Computed properties of InGa6PN3Sb3 (Cm)

InGa6PN3Sb3 was derived from InGa6As4Sb3 (Cm; itself made from GaAs by substitution) by replacing As by P, then replacing 75% of the P by N in an ordered pattern.

Method
r2SCAN: meta-GGA DFT (VASP), gave the structure
PET-OMat-S: machine-learned potential, relaxed for itself

Computing times, on virtual CPUs of a shared Intel Xeon server
Method | k-points | One run
r2SCAN (VASP) | 8×8×3 | 7.2 min on 16 CPUs
HSE06 (VASP) | 5×5×2 | 2.6 h on 16 CPUs
PET-OMat-S | n/a | under 1 s on 1 CPU
One run is the wall time to compute the 14-atom cell from scratch, at fixed geometry with those k-points, plus any analysis of its bands, orbitals and charges, which differs between methods.

The formation energy's elemental references include orthorhombic P. The density of states is a broadened average over interpolated bands, and can be 20% or more from the value at the Fermi level itself.

Properties
Property | r2SCAN | PET-OMat-S
Formation energy (eV/atom) | −0.051 | 0.003
Volume per atom (Å³) | 19.06 | 19.69
Bulk modulus (GPa) | n/a | 69
Density of states within 0.4 eV of E_F (states/eV per atom) | 0.23 | n/a

It has no band gap in r2SCAN.

Stability
At 0 K, PET-OMat-S finds no imaginary vibration in a supercell of 56 atoms.

Structure
The crystal is monoclinic (Cm). Its primitive cell in POSCAR format:
InGa6PN3Sb3
1.0
-1.7586 -6.7511 0.0663
1.7586 -6.7511 0.0663
0 1.0554 11.2293
Ga N P In Sb
6 3 1 1 3
Direct
0.9767 0.9767 0.9361
0.3217 0.3217 0.1909
0.5391 0.5391 0.2817
0.8918 0.8918 0.4382
0.1127 0.1127 0.5841
0.4451 0.4451 0.6909
0.4086 0.4086 0.3472
0.9683 0.9683 0.5993
0.5049 0.5049 0.8554
0.8482 0.8482 0.063
0.6775 0.6775 0.9281
0.6884 0.6884 0.4451
0.2539 0.2539 0.7516
0.113 0.113 0.1384